Relaxed structures: Sc2InGaN4

Films of Sc2InGaN4 with (010) faces were cut to different thicknesses. Each has the bulk's composition, and bare surfaces. Indices refer to the conventional cell of the ordered crystal (P21/m). The in-plane lattice was held at the bulk's, and all atoms relaxed.

The (010) surface of Sc2InGaN4 (P21/m), 4.7 Å film, relaxed in PBEsol:
24
Lattice="10.4605 0 0 -0.8477 5.383 0 0 0 16.1527" pbc="T T F"
In 3.293 3.006 6.391
Sc 6.547 0.993 6.546
N 7.572 2.791 6.48
N 1.603 4.315 6.486
N 4.648 4.552 6.519
N -0.183 1.172 6.608
Ga 0.482 2.875 6.63
Sc 8.426 4.661 6.578
Sc 4.067 0.002 8.076
N 7.966 0.154 8.076
Sc 1.225 0.278 8.076
N 5.412 1.504 8.076
N 2.687 1.738 8.076
Ga 8.749 2.006 8.076
In 6.016 3.594 8.076
N 9.647 3.874 8.076
N -0.183 1.172 9.544
Ga 0.482 2.875 9.522
Sc 6.547 0.993 9.606
N 4.648 4.552 9.634
Sc 8.426 4.661 9.575
N 7.572 2.791 9.672
N 1.603 4.315 9.666
In 3.293 3.006 9.762

The (010) surface of Sc2InGaN4 (P21/m), 6.3 Å film, relaxed in PBEsol:
32
Lattice="10.4605 0 0 -0.8477 5.383 0 0 0 17.729" pbc="T T F"
N 7.082 2.761 6.259
Sc 8.073 4.647 6.33
Sc 5.95 0.762 6.443
N 4.112 4.134 6.473
N 10.047 1.93 6.552
In 3.16 2.148 6.648
N 2.295 0.147 6.826
Ga 0.435 3.654 7.027
N 7.539 0.169 7.516
Ga 8.389 2.043 7.487
In 5.727 3.466 7.753
N 9.371 4.48 7.756
Sc 0.754 0.985 7.939
N 4.829 1.337 8.035
Sc 2.894 4.787 8.11
N 1.789 2.945 8.306
N 7.824 2.438 9.423
Sc 6.719 0.596 9.619
N 4.784 4.046 9.694
Sc 8.858 4.398 9.79
N 0.242 0.903 9.973
In 3.885 1.917 9.976
Ga 1.224 3.34 10.242
N 2.073 5.214 10.213
Ga 9.178 1.729 10.702
N 7.318 5.236 10.903
In 6.452 3.235 11.081
N -0.435 3.453 11.177
N 5.5 1.249 11.256
Sc 3.663 4.621 11.286
Sc 1.54 0.736 11.399
N 2.531 2.622 11.47

The (010) surface of Sc2InGaN4 (P21/m), 7.9 Å film, relaxed in PBEsol:
40
Lattice="10.4605 0 0 -0.8477 5.383 0 0 0 19.3054" pbc="T T F"
Sc 8.875 3.615 6.272
In 3.562 2.039 6.449
N -0.206 2.163 6.448
N 4.554 4.002 6.451
N 2.506 0.113 6.629
Sc 6.489 0.484 6.622
N 7.452 2.361 6.6
Ga 0.922 3.698 6.856
Sc 1.036 0.925 7.947
N 5.073 1.212 7.994
In 6.031 3.297 7.966
Sc 3.133 4.75 8.049
N 2.13 2.824 8.103
N -0.62 4.304 8.1
N 6.985 5.364 8.102
Ga 8.71 1.774 8.173
N 2.527 0.068 9.653
Sc 6.407 0.587 9.653
N 10.128 1.54 9.653
In 3.558 2.037 9.653
N 7.502 2.595 9.653
Ga 0.614 3.622 9.653
N 4.572 4.036 9.653
Sc 8.416 4.611 9.653
Ga 8.71 1.774 11.132
N 2.13 2.824 11.202
N -0.62 4.304 11.205
N 6.985 5.364 11.203
N 5.073 1.212 11.311
In 6.031 3.297 11.339
Sc 3.133 4.75 11.257
Sc 1.036 0.925 11.359
Ga 0.922 3.698 12.449
N 2.506 0.113 12.677
Sc 6.489 0.484 12.683
N 7.452 2.361 12.706
In 3.562 2.039 12.856
N -0.206 2.163 12.857
N 4.554 4.002 12.854
Sc 8.875 3.615 13.034
